Relaxed structures: AlBN2

In AlBN2, every B atom was replaced by Ga or In. Each began in the structure of AlBN2, and the atoms and the lattice relaxed within its symmetry.

AlBN2 (Pmc21), relaxed in vdW-DF3-opt1 (Quantum ESPRESSO):
{"group": "Pmc2_1", "cell": {"a": 2.83, "b": 5.027, "c": 4.573}, "sites": [["Al", "2b", 0.5, 0.1784, 0.9926], ["B", "2a", 0, 0.3501, 0.5035], ["N", "2a", 0, 0.3742, 0.8475], ["N", "2b", 0.5, 0.1906, 0.4064]]}

AlInN2 (Pmc21), relaxed in vdW-DF3-opt1 (Quantum ESPRESSO):
{"group": "Pmc2_1", "cell": {"a": 3.301, "b": 5.777, "c": 5.397}, "sites": [["Al", "2b", 0.5, 0.1612, 0.9991], ["In", "2a", 0, 0.3247, 0.4985], ["N", "2a", 0, 0.3111, 0.9026], ["N", "2b", 0.5, 0.1356, 0.3498]]}
